Monoclinic Y2PtGa2 from first principles

The starting structure is a calculated one from the Alexandria database (agm003406680).

The geometry is from r2SCAN (our DFT code, 500 eV cutoff) under symmetry constraints. Single-point runs followed with the hybrid HSE06 (our DFT code). Values from PBEsol (our DFT code) and the machine-learned potential PET-OMAD-S follow a separate relaxation.

Computing times, on virtual CPUs of a shared AMD EPYC server
Method | k-points | One run
r2SCAN (our DFT code) | 8×8×4 | 1.8 min on 1 CPU
r2SCAN (VASP) | 8×8×4 | not given
PBEsol (our DFT code) | 8×8×4 | 72 s on 1 CPU
r2SCAN+D3(BJ) (our DFT code) | 8×8×4 | 63 s on 1 CPU
HSE06 (our DFT code) | 8×8×4 | 62 s on 8 CPUs
PET-OMAD-S | n/a | under 1 s on 1 CPU
One run is the wall time to compute the 10-atom cell from scratch, at fixed geometry with those k-points, plus any analysis of its bands, orbitals and charges, which differs between methods.

HSE06 tends to make a metal's bands too wide and its moments too large, so a GGA is often nearer to measurement. The density of states is a broadened average over interpolated bands, and can be 20% or more from the value at the Fermi level itself.

The crystal is monoclinic (C2/m). Its primitive cell in extended XYZ format, in Å:
10
Lattice="5.306 -2.1531 -0.0041 5.306 2.1531 -0.0041 -4.7462 0 9.3496" pbc="T T T"
Ga 1.64 0 4.18
Ga 4.226 0 5.161
Ga 4.524 0 1.034
Ga 1.341 0 8.307
Y -1.469 0 3.075
Y 7.335 0 6.266
Y 1.438 0 1.093
Y 4.428 0 8.249
Pt -0.231 0 6.189
Pt 6.097 0 3.152

At 0 K, PBEsol finds no imaginary vibration at the zone centre.

Property | r2SCAN | HSE06 | PBEsol | PET-OMAD-S
Formation energy (eV/atom) | −1.027 | n/a | −0.942 | −0.940
Volume per atom (Å³) | 21.35 | n/a | 20.78 | 20.79
Bulk modulus (GPa) | n/a | n/a | 95 | 86
Density of states at E_F (states/eV per atom) | 0.53 | 0.40 | 0.65 | n/a
Shear modulus (GPa) | n/a | n/a | 43 | 32
Debye temperature from elasticity (K) | n/a | n/a | 276 | 240
Highest phonon at Γ (cm⁻¹) | n/a | n/a | 220 | 218

It has no band gap in r2SCAN. It has none in HSE06 either.